Computed properties of KSbTe2 (C2/c)

KSbTe2 was derived from KSbS2 (C2/c) by replacing S by Te.

The geometry is from r2SCAN (500 eV cutoff) under symmetry constraints. Single-point runs followed with the hybrid HSE06.

Computing times, on virtual CPUs of a shared Intel Xeon server
Method | k-points | One run
r2SCAN | 5×5×5 | 3.2 min on 1 CPU
r2SCAN+rVV10 | 5×5×5 | 56 s on 2 CPUs
HSE06 | 3×3×3 | 72 s on 2 CPUs
DSH | 3×3×3 | 99 s on 2 CPUs
One run is the wall time to compute the 8-atom cell from scratch, at fixed geometry with those k-points, plus any analysis of its bands, orbitals and charges, which differs between methods. One run of DSH leaves out the run for its permittivity.

Spin-orbit coupling is left out of the properties listed below, though the crystal holds Sb and Te. For the thermal conductivity, force constants were fitted to randomly displaced supercells, with k-meshes of their own, for the phonons' Boltzmann equation with three-phonon, four-phonon and isotope scattering. The crystal is perfect, ordered and at its 0 K volume, and conduction and scattering by electrons are left out. With r2SCAN or PBEsol, half of about 90 measured crystals came within a fifth and nine in ten within a factor of 2, not counting the softest and most anharmonic, for which no value is given. Heat that tunnels between modes is added, by Wigner's formula. Where vibrations are sensitive to thermal motion, as here, PBEsol has typically come out a sixth too low.

data_KSbTe2
_symmetry_space_group_name_H-M 'C2/c'
_symmetry_Int_Tables_number 15
_cell_length_a 9.486
_cell_length_b 10.284
_cell_length_c 7.816
_cell_angle_alpha 90
_cell_angle_beta 121.03
_cell_angle_gamma 90
loop_
_atom_site_label
_atom_site_fract_x
_atom_site_fract_y
_atom_site_fract_z
Te1 0.2823 0.0864 0.2828
K1 0 0.148 0.75
Sb1 0 0.419 0.25

At 0 K, r2SCAN finds no imaginary vibration at the zone centre, though PBEsol in a DFT program finds a vibration that is very soft or unstable.

Property | Method and value
Band gap (eV) | r2SCAN gives 1.14, HSE06 gives 1.49
Formation energy (eV/atom) | r2SCAN gives −0.614
Volume per atom (Å³) | r2SCAN gives 40.84
Mean lattice thermal conductivity at 300 K (W/(m K)) | r2SCAN gives 0.60

In r2SCAN the gap is indirect; the valence edge is mainly Te p; the conduction edge is mainly Sb p and Te p. PBEsol in a DFT program disagrees on the band gap, giving 0.75 eV.